Relaxed structures: PtSi

In PtSi, one Pt atom in 16 was replaced by Al, Fe or Ag. All runs used one cell of 32 atoms, in which the atoms and the lattice relaxed.

PtSi (Pnma), relaxed in r2SCAN+rVV10 (doubtful: the k-mesh, or the interpolation on it, may be too coarse):
{"group": "Pnma", "cell": {"a": 5.578, "b": 3.615, "c": 5.928}, "sites": [["Pt", "4c", 0.005, 0.75, 0.1928], ["Si", "4c", 0.1772, 0.25, 0.4167]]}

Al substituting for Pt in PtSi (Pnma), 1 in 16, relaxed in r2SCAN (doubtful: the k-mesh, or the interpolation on it, may be too coarse):
32
Lattice="-5.5986 0 -5.965 5.5883 0 -5.9552 -5.5935 -7.2525 -0.0049" pbc="T T T"
Pt -0.049 -0.884 -10.775
Pt -2.849 -4.583 -10.073
Si -6.583 -6.346 -9.395
Si -1.017 -2.741 -9.44
Si -4.666 -4.448 -8.483
Si 0.928 -0.991 -8.478
Al -2.839 -6.346 -7.894
Pt -2.774 -2.777 -7.768
Pt -8.332 -6.346 -7.73
Pt -5.39 -6.346 -7.168
Pt -5.569 -2.694 -7.12
Pt 0.024 -2.745 -7.115
Si -1.86 -4.563 -6.391
Si -7.41 -4.498 -6.449
Si -1.817 -0.941 -6.444
Si 3.733 -0.876 -6.386
Si -9.426 -6.346 -5.493
Si -3.66 -6.346 -5.474
Si -3.784 -2.713 -5.461
Si 1.81 -2.726 -5.456
Pt -5.599 -4.51 -4.853
Pt -0.044 -4.555 -4.815
Pt -0.005 -0.929 -4.848
Pt -2.817 -4.504 -4.051
Pt -2.844 -0.857 -4.112
Pt 2.776 -0.935 -4.046
Si -6.533 -6.346 -3.576
Si -1.012 -2.699 -3.48
Si -4.614 -4.542 -2.489
Si 0.98 -0.898 -2.484
Pt -2.768 -2.662 -1.808
Pt -5.65 -6.346 -1.25

Al substituting for Pt in PtSi (Pnma), 1 in 16, relaxed in PBEsol (doubtful: the k-mesh, or the interpolation on it, may be too coarse):
32
Lattice="-5.5672 0 -5.9346 5.5525 0 -5.9206 -5.5598 -7.2464 -0.007" pbc="T T T"
Pt -0.03 -0.886 -10.727
Pt -2.811 -4.584 -10.007
Si -6.546 -6.341 -9.364
Si -1.014 -2.742 -9.401
Si -4.651 -4.439 -8.429
Si 0.909 -0.996 -8.422
Al -2.852 -6.341 -7.867
Pt -8.304 -6.341 -7.704
Pt -2.785 -2.777 -7.735
Pt -5.396 -6.341 -7.121
Pt -5.564 -2.687 -7.071
Pt -0.005 -2.748 -7.064
Si -1.85 -4.565 -6.371
Si -7.363 -4.496 -6.432
Si -1.803 -0.939 -6.425
Si 3.71 -0.87 -6.364
Si -9.364 -6.341 -5.456
Si -3.654 -6.341 -5.429
Si -3.761 -2.708 -5.42
Si 1.798 -2.727 -5.413
Pt -5.544 -4.511 -4.838
Pt -0.023 -4.549 -4.8
Pt 0.015 -0.924 -4.831
Pt -2.804 -0.851 -4.079
Pt -2.781 -4.5 -4.022
Pt 2.779 -0.935 -4.015
Si -6.484 -6.341 -3.561
Si -1.007 -2.693 -3.474
Si -4.582 -4.537 -2.463
Si 0.978 -0.898 -2.456
Pt -2.778 -2.658 -1.808
Pt -5.624 -6.341 -1.226

Al substituting for Pt in PtSi (Pnma), 1 in 16, relaxed in r2SCAN+rVV10 (doubtful: the k-mesh, or the interpolation on it, may be too coarse):
32
Lattice="-5.5768 0 -5.9515 5.5662 0 -5.9414 -5.5715 -7.2351 -0.0051" pbc="T T T"
Pt -0.042 -0.883 -10.754
Pt -2.83 -4.572 -10.045
Si -6.557 -6.331 -9.378
Si -1.011 -2.735 -9.42
Si -4.652 -4.437 -8.462
Si 0.92 -0.989 -8.457
Al -2.837 -6.331 -7.88
Pt -2.771 -2.77 -7.753
Pt -8.307 -6.331 -7.717
Pt -5.385 -6.331 -7.148
Pt -5.556 -2.686 -7.1
Pt 0.016 -2.74 -7.095
Si -1.855 -4.555 -6.38
Si -7.381 -4.488 -6.436
Si -1.81 -0.939 -6.431
Si 3.717 -0.871 -6.374
Si -9.385 -6.331 -5.478
Si -3.647 -6.331 -5.464
Si -3.766 -2.706 -5.447
Si 1.805 -2.72 -5.442
Pt -5.569 -4.502 -4.844
Pt -0.037 -4.544 -4.808
Pt 0.002 -0.925 -4.839
Pt -2.824 -0.855 -4.099
Pt -2.799 -4.494 -4.039
Pt 2.773 -0.932 -4.034
Si -6.505 -6.331 -3.565
Si -1.005 -2.692 -3.474
Si -4.595 -4.531 -2.482
Si 0.976 -0.895 -2.476
Pt -2.766 -2.656 -1.807
Pt -5.63 -6.331 -1.241

Al substituting for Pt in PtSi (Pnma), 1 in 16, relaxed in HSE06 (doubtful: the k-mesh, or the interpolation on it, may be too coarse):
32
Lattice="-5.5742 0 -5.9394 5.5638 0 -5.9294 -5.569 -7.2378 -0.005" pbc="T T T"
Pt -0.047 -0.879 -10.734
Pt -2.833 -4.572 -10.024
Si -6.555 -6.333 -9.362
Si -1.013 -2.738 -9.409
Si -4.656 -4.437 -8.438
Si 0.913 -0.992 -8.433
Al -2.841 -6.333 -7.866
Pt -8.301 -6.333 -7.708
Pt -2.77 -2.771 -7.746
Pt -5.393 -6.333 -7.123
Pt -5.553 -2.683 -7.079
Pt 0.016 -2.745 -7.074
Si -1.854 -4.556 -6.374
Si -7.375 -4.488 -6.428
Si -1.806 -0.94 -6.423
Si 3.715 -0.872 -6.369
Si -9.374 -6.333 -5.463
Si -3.651 -6.333 -5.443
Si -3.762 -2.707 -5.433
Si 1.807 -2.721 -5.428
Pt -5.564 -4.503 -4.839
Pt -0.042 -4.549 -4.8
Pt 0.005 -0.925 -4.834
Pt -2.828 -0.856 -4.09
Pt -2.798 -4.497 -4.027
Pt 2.771 -0.931 -4.022
Si -6.495 -6.333 -3.559
Si -1.008 -2.69 -3.475
Si -4.589 -4.532 -2.47
Si 0.98 -0.896 -2.465
Pt -2.765 -2.657 -1.812
Pt -5.61 -6.333 -1.231

Fe substituting for Pt in PtSi (Pnma), 1 in 16, relaxed in r2SCAN (doubtful: the k-mesh, or the interpolation on it, may be too coarse):
32
Lattice="-5.5418 0 -5.9497 5.5655 0 -5.972 -5.5537 -7.167 0.0111" pbc="T T T"
Pt -0.038 -0.9 -10.785
Pt -2.778 -4.5 -10.071
Si -6.532 -6.271 -9.417
Si -0.953 -2.689 -9.435
Si -4.47 -4.532 -8.407
Si 1.083 -0.843 -8.418
Fe -2.758 -6.271 -7.752
Pt -2.714 -2.696 -7.773
Pt -8.296 -6.271 -7.749
Pt -5.486 -6.271 -7.118
Pt -5.496 -2.73 -7.12
Pt 0.058 -2.645 -7.131
Si -1.84 -4.583 -6.5
Si 3.714 -0.793 -6.511
Si -7.328 -4.475 -6.417
Si -1.775 -0.9 -6.429
Si -3.629 -6.271 -5.594
Si -3.755 -2.682 -5.456
Si 1.799 -2.694 -5.467
Si -9.344 -6.271 -5.446
Pt -5.558 -4.513 -4.779
Pt -0.049 -4.475 -4.824
Pt -0.004 -0.862 -4.79
Pt -2.8 -4.485 -4.121
Pt -2.79 -0.876 -4.11
Pt 2.754 -0.891 -4.132
Si -0.965 -2.686 -3.474
Si -6.651 -6.271 -3.393
Si -4.563 -4.475 -2.48
Si 0.991 -0.9 -2.491
Pt -2.726 -2.679 -1.812
Pt -5.58 -6.271 -1.17

Fe substituting for Pt in PtSi (Pnma), 1 in 16, relaxed in PBEsol (doubtful: the k-mesh, or the interpolation on it, may be too coarse):
32
Lattice="-5.5089 0 -5.9159 5.5307 0 -5.9363 -5.5198 -7.1654 0.0102" pbc="T T T"
Pt -0.018 -0.905 -10.735
Pt -2.743 -4.49 -10.004
Si -6.486 -6.27 -9.377
Si -0.945 -2.687 -9.391
Si 1.08 -0.835 -8.353
Si -4.44 -4.539 -8.343
Pt -8.267 -6.27 -7.719
Fe -2.761 -6.27 -7.722
Pt -2.72 -2.686 -7.74
Pt -5.488 -6.27 -7.062
Pt -5.485 -2.731 -7.068
Pt 0.034 -2.643 -7.079
Si -1.828 -4.576 -6.479
Si 3.692 -0.798 -6.489
Si -7.289 -4.478 -6.39
Si -1.769 -0.896 -6.401
Si -3.616 -6.27 -5.553
Si -9.282 -6.27 -5.398
Si -3.732 -2.686 -5.415
Si 1.787 -2.688 -5.425
Pt -5.507 -4.522 -4.76
Pt -0.029 -4.469 -4.809
Pt 0.013 -0.852 -4.77
Pt -2.765 -4.488 -4.092
Pt -2.754 -0.884 -4.078
Pt 2.755 -0.886 -4.102
Si -0.956 -2.687 -3.465
Si -6.608 -6.27 -3.373
Si -4.538 -4.474 -2.454
Si 0.982 -0.9 -2.464
Pt -2.731 -2.688 -1.814
Pt -5.554 -6.27 -1.146

Fe substituting for Pt in PtSi (Pnma), 1 in 16, relaxed in r2SCAN+rVV10 (doubtful: the k-mesh, or the interpolation on it, may be too coarse):
32
Lattice="-5.522 0 -5.9323 5.5451 0 -5.9539 -5.5335 -7.1534 0.0108" pbc="T T T"
Pt -0.03 -0.9 -10.757
Pt -2.761 -4.489 -10.037
Si -6.505 -6.259 -9.393
Si -0.948 -2.684 -9.409
Si -4.457 -4.524 -8.381
Si 1.076 -0.841 -8.392
Pt -2.713 -2.688 -7.754
Pt -8.273 -6.259 -7.731
Fe -2.755 -6.259 -7.733
Pt -5.477 -6.259 -7.094
Pt -5.484 -2.724 -7.095
Pt 0.049 -2.641 -7.106
Si -1.835 -4.572 -6.483
Si 3.698 -0.793 -6.494
Si -7.305 -4.468 -6.399
Si -1.772 -0.897 -6.41
Si -3.618 -6.259 -5.576
Si -9.306 -6.259 -5.426
Si -3.739 -2.677 -5.439
Si 1.795 -2.688 -5.449
Pt -5.53 -4.508 -4.769
Pt -0.042 -4.465 -4.814
Pt 0.003 -0.857 -4.779
Pt -2.782 -4.477 -4.106
Pt -2.773 -0.876 -4.094
Pt 2.751 -0.888 -4.117
Si -0.96 -2.681 -3.465
Si -6.624 -6.259 -3.382
Si -4.548 -4.467 -2.471
Si 0.985 -0.898 -2.481
Pt -2.724 -2.677 -1.811
Pt -5.563 -6.259 -1.161

Fe substituting for Pt in PtSi (Pnma), 1 in 16, relaxed in HSE06 (doubtful: the k-mesh, or the interpolation on it, may be too coarse):
32
Lattice="-5.5139 0 -5.917 5.5394 0 -5.9409 -5.5267 -7.1578 0.012" pbc="T T T"
Pt -0.036 -0.898 -10.739
Pt -2.759 -4.495 -9.999
Si -6.498 -6.263 -9.376
Si -0.945 -2.688 -9.391
Si -4.459 -4.519 -8.36
Si 1.068 -0.849 -8.371
Pt -8.255 -6.263 -7.707
Fe -2.747 -6.263 -7.713
Pt -2.706 -2.689 -7.741
Pt -5.458 -6.263 -7.083
Pt -5.475 -2.726 -7.07
Pt 0.052 -2.642 -7.081
Si -1.836 -4.573 -6.476
Si 3.691 -0.795 -6.488
Si -7.297 -4.468 -6.381
Si -1.77 -0.9 -6.393
Si -3.602 -6.263 -5.563
Si -9.295 -6.263 -5.404
Si -3.727 -2.68 -5.419
Si 1.8 -2.688 -5.431
Pt -5.515 -4.509 -4.765
Pt -0.049 -4.471 -4.81
Pt 0.011 -0.859 -4.777
Pt -2.777 -4.48 -4.083
Pt -2.772 -0.873 -4.07
Pt 2.749 -0.889 -4.095
Si -0.958 -2.68 -3.462
Si -6.619 -6.263 -3.383
Si -4.542 -4.468 -2.459
Si 0.985 -0.901 -2.471
Pt -2.719 -2.679 -1.812
Pt -5.556 -6.263 -1.162

Ag substituting for Pt in PtSi (Pnma), 1 in 16, relaxed in r2SCAN (doubtful: the k-mesh, or the interpolation on it, may be too coarse):
32
Lattice="-5.6349 0 -5.9724 5.6177 0 -5.9561 -5.6263 -7.2375 -0.0082" pbc="T T T"
Pt -0.036 -0.903 -10.759
Pt -2.866 -4.538 -10.129
Si -6.638 -6.333 -9.424
Si -1.023 -2.728 -9.438
Si -4.68 -4.479 -8.478
Si 0.947 -0.949 -8.47
Ag -2.82 -6.333 -7.867
Pt -8.414 -6.333 -7.784
Pt -2.789 -2.788 -7.787
Pt -5.554 -6.333 -7.147
Pt -5.599 -2.699 -7.121
Pt 0.027 -2.729 -7.113
Si -7.449 -4.503 -6.483
Si -1.823 -0.926 -6.475
Si -1.789 -4.511 -6.402
Si 3.838 -0.918 -6.394
Si -9.459 -6.333 -5.504
Si -3.821 -2.716 -5.475
Si 1.806 -2.713 -5.467
Si -3.836 -6.333 -5.429
Pt -5.66 -4.509 -4.841
Pt -0.027 -4.525 -4.795
Pt -0.034 -0.919 -4.832
Pt -2.857 -0.89 -4.165
Pt -2.851 -4.499 -4.101
Pt 2.776 -0.929 -4.093
Si -6.575 -6.333 -3.548
Si -1.014 -2.7 -3.473
Si -4.637 -4.529 -2.496
Si 0.989 -0.899 -2.487
Pt -2.78 -2.64 -1.822
Pt -5.647 -6.333 -1.188

Ag substituting for Pt in PtSi (Pnma), 1 in 16, relaxed in PBEsol (doubtful: the k-mesh, or the interpolation on it, may be too coarse):
32
Lattice="-5.5957 0 -5.9373 5.5802 0 -5.9226 -5.588 -7.2342 -0.0074" pbc="T T T"
Pt -0.012 -0.901 -10.71
Pt -2.82 -4.534 -10.058
Si -6.59 -6.33 -9.385
Si -1.013 -2.725 -9.396
Si -4.647 -4.478 -8.418
Si 0.941 -0.948 -8.41
Ag -2.824 -6.33 -7.827
Pt -2.792 -2.777 -7.751
Pt -8.377 -6.33 -7.75
Pt -5.54 -6.33 -7.093
Pt -5.583 -2.697 -7.071
Pt 0.005 -2.729 -7.063
Si -7.396 -4.504 -6.457
Si -1.782 -4.514 -6.382
Si -1.808 -0.922 -6.449
Si 3.806 -0.912 -6.375
Si -9.389 -6.33 -5.458
Si -3.808 -6.33 -5.387
Si -3.792 -2.715 -5.431
Si 1.796 -2.71 -5.424
Pt -5.6 -4.507 -4.819
Pt -0.004 -4.524 -4.78
Pt -0.012 -0.919 -4.812
Pt -2.807 -4.501 -4.07
Pt -2.812 -0.892 -4.128
Pt 2.781 -0.925 -4.062
Si -6.536 -6.33 -3.531
Si -1.006 -2.7 -3.466
Si -4.604 -4.527 -2.467
Si 0.984 -0.898 -2.46
Pt -2.784 -2.648 -1.821
Pt -5.626 -6.33 -1.167

Ag substituting for Pt in PtSi (Pnma), 1 in 16, relaxed in r2SCAN+rVV10 (doubtful: the k-mesh, or the interpolation on it, may be too coarse):
32
Lattice="-5.614 0 -5.9565 5.5978 0 -5.9411 -5.6059 -7.2189 -0.0077" pbc="T T T"
Pt -0.028 -0.9 -10.736
Pt -2.846 -4.527 -10.098
Si -6.611 -6.317 -9.401
Si -1.016 -2.721 -9.415
Si -4.664 -4.468 -8.454
Si 0.941 -0.946 -8.447
Ag -2.818 -6.317 -7.851
Pt -8.39 -6.317 -7.767
Pt -2.786 -2.78 -7.769
Pt -5.543 -6.317 -7.123
Pt -5.586 -2.691 -7.099
Pt 0.02 -2.723 -7.091
Si -7.423 -4.491 -6.467
Si -1.817 -0.923 -6.459
Si -1.787 -4.503 -6.387
Si 3.819 -0.911 -6.38
Si -9.421 -6.317 -5.487
Si -3.804 -2.708 -5.459
Si 1.801 -2.706 -5.451
Si -3.816 -6.317 -5.416
Pt -5.632 -4.497 -4.831
Pt -0.02 -4.515 -4.788
Pt -0.026 -0.917 -4.823
Pt -2.832 -4.487 -4.086
Pt -2.838 -0.887 -4.149
Pt 2.774 -0.927 -4.078
Si -6.55 -6.317 -3.538
Si -1.008 -2.693 -3.466
Si -4.622 -4.518 -2.487
Si 0.984 -0.897 -2.48
Pt -2.778 -2.634 -1.821
Pt -5.632 -6.317 -1.18

Ag substituting for Pt in PtSi (Pnma), 1 in 16, relaxed in HSE06 (doubtful: the k-mesh, or the interpolation on it, may be too coarse):
32
Lattice="-5.6205 0 -5.9474 5.6044 0 -5.9321 -5.6125 -7.2111 -0.0076" pbc="T T T"
Pt -0.029 -0.898 -10.723
Pt -2.851 -4.525 -10.084
Si -6.619 -6.31 -9.388
Si -1.018 -2.72 -9.405
Si -4.672 -4.463 -8.438
Si 0.94 -0.945 -8.431
Pt -8.399 -6.31 -7.763
Ag -2.822 -6.31 -7.841
Pt -2.786 -2.784 -7.763
Pt -5.552 -6.31 -7.106
Pt -5.589 -2.688 -7.083
Pt 0.023 -2.721 -7.076
Si -7.432 -4.484 -6.464
Si -1.819 -0.924 -6.456
Si -1.786 -4.496 -6.376
Si 3.827 -0.913 -6.368
Si -9.43 -6.31 -5.48
Si -3.827 -6.31 -5.395
Si -3.809 -2.703 -5.448
Si 1.804 -2.705 -5.44
Pt -5.64 -4.492 -4.829
Pt -0.021 -4.511 -4.783
Pt -0.027 -0.916 -4.821
Pt -2.838 -4.478 -4.073
Pt -2.843 -0.883 -4.144
Pt 2.775 -0.93 -4.066
Si -6.553 -6.31 -3.536
Si -1.01 -2.689 -3.465
Si -4.626 -4.512 -2.48
Si 0.986 -0.896 -2.472
Pt -2.778 -2.624 -1.824
Pt -5.636 -6.31 -1.173
